Hexagonal BaNiS3 from first principles

BaNiS3 was modelled from BaNiO3 (P63mc) by replacing O by S.

PBEsol: plane-wave DFT (our DFT code), gave the structure
PET-OMAD-S: machine-learned potential, relaxed for itself
r2SCAN: meta-GGA DFT (GPAW), at the PBEsol geometry
TASK: meta-GGA DFT (VASP), at the PBEsol geometry

Computing times, on virtual CPUs of a shared AMD EPYC server
Method | k-points | One run
PBEsol (our DFT code) | 7×7×7 | 36 s on 1 CPU
r2SCAN (GPAW) | 7×7×7 | not given
TASK (VASP) | 7×7×7 | not given
HISS (our DFT code) | 7×7×7 | 92 s on 8 CPUs
PET-OMAD-S | n/a | under 1 s on 1 CPU
PBEsol+DMFT (w2dynamics) | 6×6×6 | not given
One run is the wall time to compute the 10-atom cell from scratch, at fixed geometry with those k-points, plus any analysis of its bands, orbitals and charges, which differs between methods. DMFT's k-points and times are for primitive cells, which can have fewer atoms, and one run covers its bands and all the iterations of its loop.

A machine-learned potential finds that this structure, once disturbed, distorts and gains at least 13 meV per atom. The properties listed below are for a state with no moment on Ni. The formation energy's elemental references include the S8 molecule. TASK is a meta-GGA for band gaps, whose exchange depends strongly on the kinetic energy density, with LDA correlation. The density of states is a broadened average over interpolated bands, and can be 20% or more from the value at the Fermi level itself.

Property | Method and value
Formation energy (eV/atom) | PBEsol gives −1.002
Volume per atom (Å³) | PBEsol gives 20.47, PET-OMAD-S gives 20.33
Density of states at E_F (states/eV per atom) | PBEsol gives 0.33, r2SCAN gives 0.19, TASK gives 0.17
Highest phonon at Γ (cm⁻¹) | PBEsol gives 360, PET-OMAD-S gives 339

It has no band gap in PBEsol, and the states at the Fermi level are mainly S p. Dynamical mean-field theory (PBEsol+DMFT in w2dynamics; U = 8.9 eV and J = 0.93 eV on Ni d; a static U of 3 eV on S p) describes the paramagnet at 600 K. Such results depend on U and J, and some true Mott insulators stay metals. The paramagnet is a Fermi liquid. It has a mass enhancement of 1.1 and no large unscreened d moment.

At 0 K, PBEsol finds almost no stiffness against one strain.

The crystal is hexagonal (P63/mmc). Its primitive cell in POSCAR format:
BaNiS3
1.0
6.4498 0 0
-3.2249 5.5857 0
0 0 5.6828
S Ni Ba
6 2 2
Direct
0.1581 0.8419 0.4912
0.3163 0.1581 0.9912
0.1581 0.3163 0.4912
0.8419 0.1581 0.9912
0.6837 0.8419 0.4912
0.8419 0.6837 0.9912
0 0 0.2412
0 0 0.7412
0.3333 0.6667 0.9912
0.6667 0.3333 0.4912